Relaxed structures: AgZn

Shear strain was applied to AgZn between [110] and [001]. The strain is the decrease of the right angle between them, in hundredths of a radian. Only the atoms relaxed in the strained cells.

AgZn (P4/mmm), unstable to distortion according to a learned potential, relaxed in PBEsol (GPAW):
{"group": "P4/mmm", "cell": {"a": 3.073, "c": 3.201}, "sites": [["Ag", "1d", 0.5, 0.5, 0.5], ["Zn", "1a", 0, 0, 0]]}

AgZn (P4/mmm), +1.5% shear strain between [110] and [001], relaxed in PBEsol (GPAW):
{"group": "C2/m", "cell": {"a": 4.346, "b": 4.346, "c": 3.201, "beta": 90.86}, "sites": [["Ag", "2d", 0, 0.5, 0.5], ["Zn", "2a", 0, 0, 0]]}

AgZn (P4/mmm), +3% shear strain between [110] and [001], relaxed in PBEsol (GPAW):
{"group": "C2/m", "cell": {"a": 4.347, "b": 4.346, "c": 3.201, "beta": 91.72}, "sites": [["Ag", "2d", 0, 0.5, 0.5], ["Zn", "2a", 0, 0, 0]]}

AgZn (P4/mmm), +4.5% shear strain between [110] and [001], relaxed in PBEsol (GPAW):
{"group": "C2/m", "cell": {"a": 4.347, "b": 4.346, "c": 3.202, "beta": 92.58}, "sites": [["Ag", "2d", 0, 0.5, 0.5], ["Zn", "2a", 0, 0, 0]]}
